Crystal record: InGa3Sb4 (R3m)

The starting structure is that of GaSb (F-43m), with 1/4 of the Ga replaced by In in one ordered arrangement.

The DFT code relaxed the cell in LDA, with the DFT code's soft PAW datasets, plane waves to 420 eV, Gaussian smearing of 0.1 eV. That geometry also served for the hybrid HSEsol. A copy was also relaxed with the machine-learned potential PET-OMat-S and r2SCAN.

Computing times, on virtual CPUs of a shared Intel Xeon (Granite Rapids) server
Method | k-points | One run
LDA | 7×7×7 | 3.1 min on 1 CPU
r2SCAN | 7×7×7 | 3.8 min on 1 CPU
HSEsol | 4×4×4 | 4.6 min on 2 CPUs
PET-OMat-S | n/a | under 1 s on 1 CPU
One run is the wall time to compute the 8-atom cell from scratch, at fixed geometry with those k-points, plus any analysis of its bands, orbitals and charges, which differs between methods.

The crystal is trigonal (R3m). Its primitive cell in extended XYZ format, in Å:
8
Lattice="-4.35 0 0 -2.175 -3.7672 0 2.175 1.2557 14.2191" pbc="T T T"
Ga 0 0 10.562
Ga -2.175 -1.256 7.105
Ga -4.35 -2.511 3.645
In 0 0 0.026
Sb 0 0 13.177
Sb -2.175 -1.256 9.729
Sb -4.35 -2.511 6.269
Sb 0 0 2.808

In has 4 Sb at 2.73 to 2.78 Å; Ga has 4 Sb at 2.61 to 2.65 Å.

At 0 K, LDA finds no imaginary vibration at the zone centre.

Property | Method and value
Band gap (eV) | LDA gives 0.00, HSEsol gives 0.54
Formation energy (eV/atom) | LDA gives −0.096, PET-OMat-S gives −0.119, r2SCAN gives −0.216
Volume per atom (Å³) | LDA gives 29.13, PET-OMat-S gives 31.65, r2SCAN gives 30.41
Bulk modulus (GPa) | PET-OMat-S gives 40
Highest TO phonon at Γ (cm⁻¹) | LDA gives 218, PET-OMat-S gives 206

It has no band gap in LDA.